Relaxed structures: MnO

One point defect at a time was put into strained MnO: O vacancy; Mn vacancy; O interstitial. The perfect cell has 32 atoms. Its lattice was held, and the atoms relaxed.

A neutral O vacancy in MnO (R-3m), under +4.5% of biaxial strain in the (0001) plane, 32-atom cell, spin-polarized, relaxed in PBE:
{"group": "R-3m", "cell": {"a": 6.653, "c": 28.427}, "sites": [["Mn", "6c", 0, 0, 0.1243], ["Mn", "6c", 0, 0, 0.3752], ["Mn", "18h", 0.0008, 0.5004, 0.8751], ["Mn", "18h", 0.0019, 0.501, 0.6261], ["O", "3b", 0, 0, 0.5], ["O", "6c", 0, 0, 0.2501], ["O", "9d", 0, 0.5, 0.5], ["O", "9e", 0, 0.5, 0], ["O", "18h", 0.0003, 0.5001, 0.7496]]}

A neutral Mn vacancy in MnO (R-3m), under +4.5% of biaxial strain in the (0001) plane, 32-atom cell, spin-polarized, relaxed in PBE:
31
Lattice="6.6534 0 0 -3.3267 -5.762 0 -3.3267 1.9207 -9.4757" pbc="T T T"
O -3.106 -2.05 -8.234
O -1.648 0.949 -8.187
O 0.11 -1.625 -8.055
O 1.46 0.715 -8.055
Mn -1.472 -2.993 -7.523
Mn 1.631 -2.865 -7.168
Mn 3.295 0.017 -7.168
Mn -0.109 0.061 -7.044
O -0.175 -3.743 -6.086
O -3.358 -4.142 -5.828
O 2.044 -1.182 -5.84
O -1.42 -0.786 -5.828
Mn -3.119 -2.043 -4.914
Mn 0.029 -1.98 -4.852
Mn 1.728 0.962 -4.852
Mn -1.524 0.878 -4.45
O 1.225 -2.936 -3.51
O -2.004 -2.686 -3.486
O 3.154 0.404 -3.51
O 0.042 -0.026 -3.397
Mn 1.934 -1.119 -2.723
Mn -0.033 -3.824 -2.297
Mn -3.234 -4.031 -2.182
Mn -1.454 -0.949 -2.182
O 1.653 -4.798 -1.26
O -1.5 -4.51 -1.215
O -0.172 -2.211 -1.215
O 3.072 -1.776 -1.135
Mn -0.249 -5.645 -0.039
Mn 1.436 -2.727 -0.039
Mn 4.69 -2.71 -0.035

A neutral O interstitial in MnO (R-3m), under +4.5% of biaxial strain in the (0001) plane, 32-atom cell, spin-polarized, relaxed in PBE:
33
Lattice="6.6534 0 0 -3.3267 -5.762 0 -3.3267 1.9207 -9.4757" pbc="T T T"
Mn 3.3 1.905 -9.455
Mn 1.573 -1.017 -9.414
Mn -0.094 1.871 -9.414
O -3.325 -1.92 -8.292
O 0.002 -1.92 -8.291
O -1.662 0.962 -8.291
O 1.663 0.96 -8.291
Mn -1.571 -2.823 -7.169
Mn -3.23 0.052 -7.169
Mn -4.819 -2.782 -7.066
Mn 0.029 0.017 -7.126
O -0.121 -3.911 -5.965
O -1.909 -1.102 -6.042
O -3.486 -3.974 -5.927
O 1.469 -1.032 -5.927
Mn 1.691 0.976 -4.915
Mn 1.56 -4.688 -4.822
Mn 0.047 -2.067 -4.822
Mn -3.208 -1.852 -4.662
O -0.612 -0.353 -3.815
O -1.668 -2.882 -3.553
O 1.655 -2.886 -3.551
O 3.324 -0.004 -3.553
O 0.607 0.35 -3.292
Mn -0.116 -3.908 -2.446
Mn 3.28 -3.695 -2.287
Mn 1.767 -1.074 -2.287
Mn 4.962 -0.976 -2.189
O 1.86 -4.731 -1.178
O 0.16 -1.785 -1.178
O -1.414 -4.658 -1.067
O 3.445 -1.852 -1.141
Mn 1.495 -2.978 -0.042
